Orthorhombic Na2In3Pb3 from first principles

The starting structure is that of NaPb3 (Pm-3m), with half of the Pb replaced by In in one ordered arrangement.

Method
The geometry is from PBE (VASP, 450 eV cutoff) under symmetry constraints. Values from the machine-learned potential PET-OMat-S follow a separate relaxation.

Computing times, on virtual CPUs of a shared server
Method | k-points | One run
PBE (VASP) | 8×8×4 | 4.5 min on 2 CPUs
r2SCAN (VASP) | 8×8×4 | 6.6 min on 8 CPUs
PET-OMat-S | n/a | under 1 s on 1 CPU
One run is the wall time to compute the 8-atom cell from scratch, at fixed geometry with those k-points, plus any analysis of its bands, orbitals and charges, which differs between methods.

The density of states is a broadened average over interpolated bands, and can be 20% or more from the value at the Fermi level itself.

Properties
Method | Formation energy (eV/atom) | Volume per atom (Å³) | Bulk modulus (GPa) | Density of states within 0.4 eV of E_F (states/eV per atom)
PBE | −0.099 | 28.42 | n/a | 0.50
PET-OMat-S | −0.113 | 28.32 | 30 | n/a

It has no band gap in PBE, and the states at the Fermi level are mainly Pb p and In p.

Stability
At 0 K, PET-OMat-S finds no imaginary vibration in a supercell of 32 atoms.

Structure
The crystal is orthorhombic (Pmmm). Its primitive cell in extended XYZ format, in Å:
8
Lattice="4.9009 0 0 0 4.8796 0 0 0 9.5063" pbc="T T T"
Na 0 0 7.156
Na 0 0 2.35
In 2.45 2.44 7.157
In 2.45 0 0
In 2.45 2.44 2.349
Pb 0 2.44 0
Pb 2.45 0 4.753
Pb 0 2.44 4.753